Pb4Hf2TiSnO12 (I4mm)

This crystal was modelled from Pb2ZrTiO6 (Imm2; itself made from PbZrO3 by substitution) by replacing Zr by Hf, then relaxing it anew from a structure of space group P4mm, then replacing 50% of the Ti by Sn in an ordered pattern.

The geometry is from r2SCAN (VASP, 520 eV cutoff) under symmetry constraints. Single-point runs followed with the hybrid HSE06 (VASP). Values from PBEsol (Quantum ESPRESSO) follow a separate relaxation.

Computing times, on virtual CPUs of a shared server
Method | k-points | One run
r2SCAN (VASP) | 4×4×4 | not given
r2SCAN (GPAW) | 4×4×4 | 11 min on 8 CPUs
PBEsol (Quantum ESPRESSO) | 4×4×4 | not given
LAK (VASP) | 4×4×4 | not given
HSE06 (VASP) | 2×2×2 | not given
One run is the wall time to compute the 20-atom cell from scratch, at fixed geometry with those k-points, plus any analysis of its bands, orbitals and charges, which differs between methods.

Spin-orbit coupling is left out of the properties listed below, though the crystal holds Pb.

{"space_group": "I4mm (No. 107)", "abc_angstrom": [8.103, 8.103, 8.338], "angles": [90, 90, 90], "sites": [["O", "8d", 0, 0.2415, 0.1891], ["O", "8d", 0, 0.2505, 0.6884], ["O", "2a", 0, 0, 0.9492], ["O", "2a", 0, 0, 0.4446], ["O", "4b", 0, 0.5, 0.4549], ["Sn", "2a", 0, 0, 0.7038], ["Ti", "2a", 0, 0, 0.2312], ["Hf", "4b", 0, 0.5, 0.2161], ["Pb", "8c", 0.2662, 0.2662, 0.495]]}

At 0 K, the machine-learned potential MACE-MPA-0+D3(BJ) finds it unstable, with imaginary vibration at the zone centre (down to 77i cm⁻¹).

Property | Method and value
Band gap (eV) | r2SCAN gives 2.88, HSE06 gives 3.50, PBEsol gives 2.34
Formation energy (eV/atom) | r2SCAN gives −2.476, PBEsol gives −2.258
Volume per atom (Å³) | r2SCAN gives 13.69, PBEsol gives 13.57
Harmonic-mean electron mass (m_e) | r2SCAN gives 0.323, PBEsol gives 0.309

In r2SCAN the gap is direct in this ordered cell; the valence edge is mainly O p and Pb s; the conduction edge is mainly Pb p.